Trigonal VCoSi4 from first principles

VCoSi4 was modelled from RuCoSi4 (R-3m; itself made from CoSi2 by substitution) by replacing Ru by V.

VASP relaxed the cell in PBEsol, with PBE PAW potentials (Si, V_sv, Co), a 500 eV cutoff, Gaussian smearing of 0.1 eV. A copy was also relaxed with the machine-learned potential SevenNet-l3i5.

Computing times, on virtual CPUs of a shared server
Method | k-points | One run
PBEsol (VASP) | 12×12×12 | 1.9 min on 2 CPUs
SevenNet-l3i5 | n/a | 1 s on 1 CPU
One run is the wall time to compute the 6-atom cell from scratch, at fixed geometry with those k-points, plus any analysis of its bands, orbitals and charges, which differs between methods.

The density of states is a broadened average over interpolated bands, and can be 20% or more from the value at the Fermi level itself. The properties listed below are for a state with no moment on Co.

data_VCoSi4
_symmetry_space_group_name_H-M 'R-3m'
_symmetry_Int_Tables_number 166
_cell_length_a 3.59
_cell_length_b 3.59
_cell_length_c 22.023
_cell_angle_alpha 90
_cell_angle_beta 90
_cell_angle_gamma 120
loop_
_atom_site_label
_atom_site_fract_x
_atom_site_fract_y
_atom_site_fract_z
Si1 0 0 0.1228
Si2 0 0 0.3971
Co1 0 0 0.5
V1 0 0 0

At 0 K, SevenNet-l3i5 finds almost no stiffness against one strain.

Formation energy (eV/atom): PBEsol gives −0.363, SevenNet-l3i5 gives −0.380
Volume per atom (Å³): PBEsol gives 13.66, SevenNet-l3i5 gives 13.81
Density of states at E_F (states/eV per atom): PBEsol gives 0.45

It has no band gap in PBEsol, and the states at the Fermi level are mainly V d.